Relaxed structures: Fe2Pd3Ni

Films of Fe2Pd3Ni with (100) faces were cut to different thicknesses. Each has the bulk's composition, and bare surfaces. Indices refer to the conventional cell of the ordered crystal (C2/m). On the tetragonal axes of the simpler crystal in which Fe and Ni aren't told apart, (100) is of the type {112}. The in-plane lattice was held at the bulk's, and all atoms relaxed.

Fe2Pd3Ni (C2/m), spin-polarized, relaxed in r2SCAN:
{"group": "C2/m", "cell": {"a": 8.239, "b": 3.849, "c": 5.282, "beta": 104.64}, "sites": [["Fe", "4i", 0.155, 0.5, 0.31], ["Ni", "2a", 0, 0, 0], ["Pd", "2c", 0, 0, 0.5], ["Pd", "4i", 0.1712, 0.5, 0.823]]}

The (100) surface of Fe2Pd3Ni (C2/m), 3.9 Å film, spin-polarized, relaxed in PBEsol:
6
Lattice="3.7716 0 0 0 5.2598 0 0 0 15.6538" pbc="T T F"
Pd 0 0.066 6.454
Fe 0 2.833 6.787
Pd 1.886 1.457 7.827
Ni 1.886 4.086 7.827
Fe 0 0.08 8.866
Pd 0 2.848 9.2

The (100) surface of Fe2Pd3Ni (C2/m), 3.9 Å film, spin-polarized, relaxed in r2SCAN:
6
Lattice="3.8499 0 0 0 5.2802 0 0 0 15.6538" pbc="T T F"
Pd 0 0.032 6.466
Fe 0 2.814 6.787
Pd 1.925 1.462 7.827
Ni 1.925 4.102 7.827
Fe 0 0.111 8.866
Pd 0 2.892 9.188

The (100) surface of Fe2Pd3Ni (C2/m), 7.9 Å film, spin-polarized, relaxed in PBEsol:
12
Lattice="3.7716 0 0 0 5.2598 0 0 0 19.5985" pbc="T T F"
Pd 0 0.08 6.557
Fe 0 2.849 6.734
Ni 1.886 4.079 7.737
Pd 1.886 1.469 7.783
Fe 0 0.154 9.094
Pd 0 2.78 9.189
Pd 1.886 4.22 10.409
Fe 1.886 1.586 10.505
Pd 0 0.271 11.816
Ni 0 2.921 11.862
Fe 1.886 4.15 12.865
Pd 1.886 1.66 13.041

The (100) surface of Fe2Pd3Ni (C2/m), 7.9 Å film, spin-polarized, relaxed in r2SCAN:
12
Lattice="3.8499 0 0 0 5.2802 0 0 0 19.5985" pbc="T T F"
Pd 0 0 6.52
Fe 0 2.776 6.742
Ni 1.925 4.02 7.7
Pd 1.925 1.397 7.784
Fe 0 0.074 9.025
Pd 0 2.728 9.209
Pd 1.925 4.298 10.389
Fe 1.925 1.672 10.574
Pd 0 0.349 11.815
Ni 0 3.007 11.899
Fe 1.925 4.25 12.856
Pd 1.925 1.747 13.079

The (100) surface of Fe2Pd3Ni (C2/m), 11.8 Å film, spin-polarized, relaxed in PBEsol:
18
Lattice="3.7716 0 0 0 5.2598 0 0 0 23.5433" pbc="T T F"
Pd 0 0.085 6.555
Fe 0 2.857 6.728
Ni 1.886 4.087 7.739
Pd 1.886 1.474 7.773
Fe 0 0.148 9.091
Pd 0 2.79 9.185
Pd 1.886 4.21 10.45
Fe 1.886 1.593 10.492
Pd 0 0.283 11.772
Ni 0 2.913 11.772
Pd 1.886 1.616 13.093
Fe 1.886 4.233 13.052
Pd 0 3.036 14.358
Fe 0 0.418 14.452
Ni 1.886 1.74 15.804
Pd 1.886 4.352 15.771
Fe 0 2.969 16.815
Pd 0 0.481 16.989

The (100) surface of Fe2Pd3Ni (C2/m), 11.8 Å film, spin-polarized, relaxed in r2SCAN:
18
Lattice="3.8499 0 0 0 5.2802 0 0 0 23.5433" pbc="T T F"
Pd 0 5.2 6.506
Fe 0 2.694 6.695
Ni 1.925 3.944 7.677
Pd 1.925 1.326 7.758
Fe 0 0.005 9.011
Pd 0 2.669 9.174
Pd 1.925 4.222 10.396
Fe 1.925 1.61 10.542
Pd 0 0.284 11.772
Ni 0 2.924 11.772
Fe 1.925 4.239 13.002
Pd 1.925 1.626 13.147
Pd 0 3.18 14.37
Fe 0 0.564 14.532
Pd 1.925 4.522 15.786
Ni 1.925 1.905 15.866
Fe 0 3.155 16.849
Pd 0 0.649 17.037

The (100) surface of Fe2Pd3Ni (C2/m), 15.8 Å film, spin-polarized, relaxed in PBEsol:
24
Lattice="3.7716 0 0 0 5.2598 0 0 0 27.4881" pbc="T T F"
Pd 0 0.08 6.553
Fe 0 2.851 6.729
Ni 1.886 4.082 7.741
Pd 1.886 1.469 7.774
Fe 0 0.141 9.089
Pd 0 2.783 9.187
Pd 1.886 4.206 10.449
Fe 1.886 1.592 10.492
Pd 0 0.283 11.767
Ni 0 2.917 11.778
Fe 1.886 4.222 13.044
Pd 1.886 1.62 13.095
Fe 0 0.431 14.444
Pd 0 3.033 14.393
Ni 1.886 1.736 15.711
Pd 1.886 4.37 15.721
Pd 0 0.446 17.04
Fe 0 3.061 16.997
Pd 1.886 1.87 18.301
Fe 1.886 4.511 18.399
Ni 0 0.571 19.747
Pd 0 3.184 19.714
Fe 1.886 1.801 20.759
Pd 1.886 4.573 20.936

The (100) surface of Fe2Pd3Ni (C2/m), 15.8 Å film, spin-polarized, relaxed in r2SCAN:
24
Lattice="3.8499 0 0 0 5.2802 0 0 0 27.4881" pbc="T T F"
Pd 0 5.145 6.49
Fe 0 2.639 6.679
Pd 1.925 1.27 7.742
Ni 1.925 3.89 7.664
Fe 0 5.223 8.993
Pd 0 2.61 9.154
Pd 1.925 4.156 10.382
Fe 1.925 1.544 10.518
Pd 0 0.221 11.745
Ni 0 2.858 11.75
Fe 1.925 4.173 12.983
Pd 1.925 1.562 13.122
Pd 0 3.109 14.366
Fe 0 0.498 14.505
Ni 1.925 1.813 15.738
Pd 1.925 4.45 15.743
Fe 0 3.126 16.97
Pd 0 0.515 17.106
Pd 1.925 2.061 18.334
Fe 1.925 4.728 18.495
Pd 0 3.401 19.746
Ni 0 0.781 19.824
Fe 1.925 2.032 20.809
Pd 1.925 4.807 20.998
